Relaxed structures: EuSrSeTe

A uniaxial stress strained EuSrSeTe along [0001]. Positive strain is tensile. The atoms and the rest of the lattice relaxed, so that the only stress is the imposed one.

EuSrSeTe (R3m), -1.5% uniaxial strain along [0001], spin-polarized, relaxed in PBE (VASP):
{"group": "R3m", "cell": {"a": 4.548, "c": 21.996}, "sites": [["Eu", "3a", 0, 0, 0.4946], ["Se", "3a", 0, 0, 0.7523], ["Sr", "3a", 0, 0, 0.0053], ["Te", "3a", 0, 0, 0.2478]]}

EuSrSeTe (R3m), -3% uniaxial strain along [0001], spin-polarized, relaxed in PBE (VASP):
{"group": "R3m", "cell": {"a": 4.569, "c": 21.661}, "sites": [["Eu", "3a", 0, 0, 0.4946], ["Se", "3a", 0, 0, 0.7524], ["Sr", "3a", 0, 0, 0.0053], ["Te", "3a", 0, 0, 0.2477]]}

EuSrSeTe (R3m), -4.5% uniaxial strain along [0001], spin-polarized, relaxed in PBE (VASP):
{"group": "R3m", "cell": {"a": 4.592, "c": 21.326}, "sites": [["Eu", "3a", 0, 0, 0.5055], ["Se", "3a", 0, 0, 0.2476], ["Sr", "3a", 0, 0, 0.9946], ["Te", "3a", 0, 0, 0.7523]]}

EuSrSeTe (R3m), -4.5% uniaxial strain along [0001], other dimensions held, spin-polarized, relaxed in PBE (VASP):
{"group": "R3m", "cell": {"a": 4.528, "c": 21.326}, "sites": [["Eu", "3a", 0, 0, 0.4944], ["Se", "3a", 0, 0, 0.7524], ["Sr", "3a", 0, 0, 0.0055], ["Te", "3a", 0, 0, 0.2477]]}
